Relaxed structures: Fe2GeSi

Films of Fe2GeSi with (100) faces were cut to different thicknesses. Each has the bulk's composition, and bare surfaces. The in-plane lattice was held at the bulk's, and all atoms relaxed.

Fe2GeSi (P21), spin-polarized, relaxed in PBE (GPAW):
{"group": "P2_1", "cell": {"a": 4.577, "b": 4.576, "c": 4.585, "beta": 90.68}, "sites": [["Fe", "2a", 0.1329, 0.1374, 0.8816], ["Fe", "2a", 0.3587, 0.8644, 0.3916], ["Ge", "2a", 0.3415, 0.6558, 0.9046], ["Si", "2a", 0.1553, 0.3424, 0.4111]]}

The (100) surface of Fe2GeSi (P21), 4.6 Å film, spin-polarized, relaxed in PBE (GPAW):
8
Lattice="4.5854 0 0 0 4.5765 0 0 0 16.2748" pbc="T T F"
Ge 4.106 0.664 6.481
Si 1.744 3.924 6.955
Fe 1.862 1.648 7.149
Fe 4.117 2.916 7.407
Fe 0.581 0.628 8.868
Fe 2.837 3.937 9.126
Si 2.955 1.636 9.319
Ge 0.592 2.953 9.794

The (100) surface of Fe2GeSi (P21), 13.7 Å film, spin-polarized, relaxed in PBE (GPAW):
24
Lattice="4.5854 0 0 0 4.5765 0 0 0 25.4059" pbc="T T F"
Ge 3.994 0.703 6.369
Fe 1.684 1.615 6.722
Si 1.949 3.846 7.36
Fe 4.126 2.922 7.476
Fe 0.597 0.653 8.664
Si 2.828 1.566 8.877
Ge 0.532 3.023 9.672
Fe 2.875 3.959 9.774
Fe 1.882 1.674 11.059
Ge 4.245 0.715 11.15
Si 1.996 3.866 11.982
Fe 4.149 2.917 12.088
Fe 0.663 0.629 13.318
Si 2.816 1.578 13.424
Ge 0.568 3.003 14.256
Fe 2.931 3.962 14.347
Fe 1.937 1.671 15.632
Ge 4.28 0.735 15.734
Si 1.985 3.855 16.528
Fe 4.215 2.941 16.742
Fe 0.687 0.634 17.93
Si 2.863 1.558 18.046
Fe 3.128 3.903 18.683
Ge 0.818 2.991 19.037
